Mo3Cr3Ga2 (R32)

This crystal was derived from Mo3Cr3Si2 (R32) by replacing Si by Ga.

How was it computed?
We optimised the atoms and lattice with plane-wave PBEsol in GPAW, keeping the symmetry. For comparison we relaxed it with the machine-learned potential PET-OMat-S and r2SCAN (VASP).

Computing times, on virtual CPUs of a shared server
Method | k-points | One run
PBEsol (GPAW) | 8×8×8 | 3.2 min on 2 CPUs
r2SCAN (VASP) | 8×8×8 | not given
PET-OMat-S | n/a | under 1 s on 1 CPU
One run is the wall time to compute the 8-atom cell from scratch, at fixed geometry with those k-points, plus any analysis of its bands, orbitals and charges, which differs between methods.

The density of states is a broadened average over interpolated bands, and can be 20% or more from the value at the Fermi level itself. The properties listed below are for a state with no moment on Cr.

Where are the atoms?
The crystal is trigonal (R32). Its primitive cell in fractional coordinates:
a, b, c = 4.746, 4.746, 4.746 Å; α, β, γ = 90.15°, 90.15°, 90.15°
Ga 0.7597 0.7597 0.7597
Ga 0.2403 0.2403 0.2403
Cr 0.2539 0 0.7461
Cr 0.7461 0.2539 0
Cr 0 0.7461 0.2539
Mo 0.2521 0.5 0.7479
Mo 0.7479 0.2521 0.5
Mo 0.5 0.7479 0.2521

What is known of its stability?
At 0 K, PET-OMat-S finds no imaginary vibration in a supercell of 64 atoms.

What does the calculation predict?
Method | Formation energy (eV/atom) | Volume per atom (Å³) | Bulk modulus (GPa) | Density of states at E_F (states/eV per atom)
PBEsol | n/a | 13.36 | n/a | 0.62
PET-OMat-S | −0.024 | 13.75 | 216 | n/a
r2SCAN | 0.026 | 13.52 | n/a | 0.61

It has no band gap in PBEsol, and the states at the Fermi level are mainly Cr d and Mo d.